Ir3PdO8 (R-3m)

Ir3PdO8 was modelled from Co3NiO8 (R-3m) by replacing Ni by Pd, then replacing Co by Ir.

Our DFT code relaxed the cell in r2SCAN+D3(BJ), with our DFT code's soft PAW datasets, plane waves to 500 eV, Gaussian smearing of 0.1 eV. A copy was also relaxed with rVV10 (our DFT code) and LDA (VASP).

Computing times, on virtual CPUs of a shared AMD EPYC server
Method | k-points | One run
r2SCAN+D3(BJ) (our DFT code) | 7×7×7 | 56 s on 1 CPU
rVV10 (our DFT code) | 7×7×7 | 39 s on 1 CPU
LDA (VASP) | 7×7×7 | not given
r2SCAN+rVV10 (our DFT code) | 7×7×7 | 2.4 min on 2 CPUs
SCAN+rVV10 (VASP) | 7×7×7 | not given
PBEsol+DMFT (w2dynamics) | 8×8×8 | not given
One run is the wall time to compute the 12-atom cell from scratch, at fixed geometry with those k-points, plus any analysis of its bands, orbitals and charges, which differs between methods. DMFT's k-points and times are for primitive cells, which can have fewer atoms, and one run covers its bands and all the iterations of its loop.

The density of states is a broadened average over interpolated bands, and can be 20% or more from the value at the Fermi level itself.

Formation energy (eV/atom): r2SCAN+D3(BJ) gives −0.599, rVV10 gives −0.669, LDA gives −0.848
Volume per atom (Å³): r2SCAN+D3(BJ) gives 11.78, rVV10 gives 12.17, LDA gives 11.39
Bulk modulus (GPa): rVV10 gives 84
Density of states within 0.4 eV of E_F (states/eV per atom): r2SCAN+D3(BJ) gives 0.56, rVV10 gives 0.66, LDA gives 0.62
Shear modulus (GPa): rVV10 gives 43
Highest phonon at Γ (cm⁻¹): r2SCAN+D3(BJ) gives 583, rVV10 gives 540

It has no band gap in r2SCAN+D3(BJ), and the states at the Fermi level are mainly Ir d and O p. The hybrid HSE06+D3(BJ) in our DFT code has no result, as its electronic state failed the program's own checks. The hybrid HSE06+D3(BJ) in the program VASP has no result, as it failed a test of convergence. Dynamical mean-field theory (PBEsol+DMFT in w2dynamics; U = 5.2 eV and J = 0.7 eV on Pd d; a static U of 8 eV on O p) describes the paramagnet at 600 K. Such results depend on U and J, and some true Mott insulators stay metals. The paramagnet is a Fermi liquid. It has a mass enhancement of 1.0 and no large unscreened d moment.

At 0 K, r2SCAN+D3(BJ) finds it unstable, with imaginary vibration at the zone centre (down to 183i cm⁻¹).

The crystal is trigonal, R-3m (No. 166, hexagonal axes), with a = 6.215 Å, c = 12.676 Å. Its sites are O 6c (0, 0, 0.2627), 18h (0.1704, 0.3409, 0.0719); Ir 9e (0, 1/2, 0); Pd 3a (0, 0, 0).